Cu2SnO4 (C2/m)

This crystal was modelled from Cd2SnO4 (C2/m) by replacing Cd by Cu.

The geometry is from r2SCAN (VASP, 520 eV cutoff) under symmetry constraints. Single-point runs followed with PBEsol+SOC (VASP). Values from PBEsol (VASP) and the machine-learned potential MACE-MPA-0 follow a separate relaxation.

Computing times, on virtual CPUs of a shared Intel Xeon server
Method | k-points | One run
r2SCAN (VASP) | 11×7×11 | not given
PBEsol (VASP) | 11×7×11 | not given
PBEsol+SOC (VASP) | 11×7×11 | not given
OFR2 (VASP) | 11×7×11 | not given
HSE06 (VASP) | 6×4×6 | not given
MACE-MPA-0 | n/a | under 1 s on 1 CPU
PBEsol+DMFT (w2dynamics) | 10×8×10 | 11 min on 8 CPUs
One run is the wall time to compute the 7-atom cell from scratch, at fixed geometry with those k-points, plus any analysis of its bands, orbitals and charges, which differs between methods. DMFT's k-points and times are for primitive cells, which can have fewer atoms, and one run covers its bands and all the iterations of its loop.

The cell's proportions changed by 27% as it relaxed. r2SCAN tends to overstate a metal's moments. r2SCAN often misses the gap of magnetic compounds like this one. The density of states is a broadened average over interpolated bands, and can be 20% or more from the value at the Fermi level itself. Bulk Cu2SnO4 was computed with parallel spins. At its relaxed geometry under PBEsol, the lower of two antiparallel starts ends about 20 meV per magnetic atom higher, and no other order was tried.

The crystal is monoclinic, C2/m (No. 12), with a = 11.254 Å, b = 3.320 Å, c = 4.764 Å, β = 112.2°. Its sites are O 4i (0.1493, 0, 0.419), 4i (0.4116, 0, 0.116); Cu 4i (0.3064, 0, 0.339); Sn 2a (0, 0, 0).

At 0 K, MACE-MPA-0 finds no imaginary vibration in a supercell of 28 atoms.

Property | Method and value
Formation energy (eV/atom) | r2SCAN gives −1.110, PBEsol gives −0.956, MACE-MPA-0 gives −1.030
Spin moment per atom (μB) | r2SCAN gives 0.29, PBEsol gives 0.29, PBEsol+SOC gives 0.28
Volume per atom (Å³) | r2SCAN gives 11.77, PBEsol gives 11.80, MACE-MPA-0 gives 12.30
Bulk modulus (GPa) | MACE-MPA-0 gives 85
Density of states at E_F (states/eV per atom) | r2SCAN gives 0.14, PBEsol gives 0.40, PBEsol+SOC gives 0.40

It has no band gap in r2SCAN, and the states at the Fermi level are mainly Cu d and O p. Dynamical mean-field theory (PBEsol+DMFT in w2dynamics; U = 9.4 eV and J = 0.98 eV on Cu d; a static U of 8 eV on O p) describes the paramagnet at 600 K. Such results depend on U and J, and a gap is typically 0.6 eV off. The paramagnet is an insulator, whose gap is set by a wide band with few states. It has a gap of about 2.6 eV and unscreened d moments of up to 0.9 μB.